Monoclinic GeCSi14 from first principles

This crystal was derived from SnSi7 (Pm; itself made from Si by substitution) by replacing Sn by C, then replacing 50% of the C by Ge in an ordered pattern.

Method
PBE: plane-wave DFT (GPAW), gave the structure
MACE-MPA-0: machine-learned potential, relaxed for itself

Computing times, on virtual CPUs of a shared server
Method | k-points | One run
PBE (GPAW) | 5×9×3 | 2.8 min on 4 CPUs
rSCAN (GPAW) | 5×9×3 | 6.4 min on 8 CPUs
MACE-MPA-0 | n/a | under 1 s on 1 CPU
One run is the wall time to compute the 16-atom cell from scratch, at fixed geometry with those k-points, plus any analysis of its bands, orbitals and charges, which differs between methods.

The formation energy's elemental references include diamond-cubic C.

Structure
The crystal is monoclinic (Pm). Its primitive cell in POSCAR format:
GeCSi14
1.0
7.5838 0 -0.0051
0 3.788 0
-3.7851 0 10.6921
Si Ge C
14 1 1
Direct
0.6379 0 0.267
0.9587 0 0.3858
0.1155 0 0.24
0.8133 0.5 0.625
0.0432 0.5 0.5165
0.6677 0 0.863
0.8778 0 0.7527
0.57 0.5 0.136
0.7338 0.5 0.9928
0.4752 0.5 0.521
0.1971 0 0.8658
0.3582 0 0.719
0.0542 0.5 0.1114
0.2605 0.5 0.9958
0.4273 0 0.3855
0.3096 0.5 0.6227

Properties
Formation energy (eV/atom): PBE gives 0.101, MACE-MPA-0 gives 0.107
Volume per atom (Å³): PBE gives 19.19, MACE-MPA-0 gives 19.26
Bulk modulus (GPa): MACE-MPA-0 gives 78

It has no band gap in PBE.

Stability
At 0 K, MACE-MPA-0 finds no imaginary vibration in a supercell of 32 atoms. In PBE it is unstable against its elements.